Ca3RhCu (Pmmn)

The starting structure is a calculated one from the Alexandria database (agm005891663).

Method
We optimised the atoms and lattice with plane-wave r2SCAN in our DFT code, keeping the symmetry. For comparison we relaxed it with PBEsol (our DFT code), the machine-learned potential PET-OMat-S and GAM (VASP).

Computing times, on virtual CPUs of a shared AMD EPYC server
Method | k-points | One run
r2SCAN (our DFT code) | 7×3×5 | 58 s on 1 CPU
r2SCAN (VASP) | 7×3×5 | not given
PBEsol (our DFT code) | 7×3×5 | 29 s on 1 CPU
GAM (VASP) | 7×3×5 | not given
r2SCAN+SOC (our DFT code) | 7×3×5 | 81 s on 2 CPUs
HSE06 (our DFT code) | 7×3×5 | 94 s on 6 CPUs
PET-OMat-S | n/a | under 1 s on 1 CPU
One run is the wall time to compute the 10-atom cell from scratch, at fixed geometry with those k-points, plus any analysis of its bands, orbitals and charges, which differs between methods.

GAM is a nonseparable gradient functional of the Minnesota family, made for molecules, including those with transition metals. The density of states is a broadened average over interpolated bands, and can be 20% or more from the value at the Fermi level itself.

Structure
The crystal is orthorhombic (Pmmn). Its primitive cell in extended XYZ format, in Å:
10
Lattice="4.1943 0 0 0 9.2326 0 0 0 6.5516" pbc="T T T"
Ca 2.097 4.616 1.618
Ca 0 0 4.933
Ca 2.097 2.83 4.74
Ca 0 1.787 1.812
Ca 2.097 6.403 4.74
Ca 0 7.446 1.812
Cu 2.097 0 0.486
Cu 0 4.616 6.065
Rh 2.097 0 2.943
Rh 0 4.616 3.609

Properties
Formation energy (eV/atom): r2SCAN gives −0.221, PBEsol gives −0.190, PET-OMat-S gives −0.241, GAM gives −0.025
Volume per atom (Å³): r2SCAN gives 25.37, PBEsol gives 24.41, PET-OMat-S gives 25.48, GAM gives 26.75
Bulk modulus (GPa): PBEsol gives 35, PET-OMat-S gives 37
Density of states at E_F (states/eV per atom): r2SCAN gives 0.51, PBEsol gives 0.56, GAM gives 0.61
Shear modulus (GPa): PBEsol gives 16, PET-OMat-S gives 20
Debye temperature from elasticity (K): PBEsol gives 231, PET-OMat-S gives 259
Highest phonon at Γ (cm⁻¹): PBEsol gives 218, PET-OMat-S gives 219

It has no band gap in r2SCAN. It has none in HSE06 either. With 9×4×6 k-points in place of 7×3×5, r2SCAN gives a density of states at E_F of 0.45 states/eV per atom.

Stability
At 0 K, PBEsol finds no imaginary vibration at the zone centre.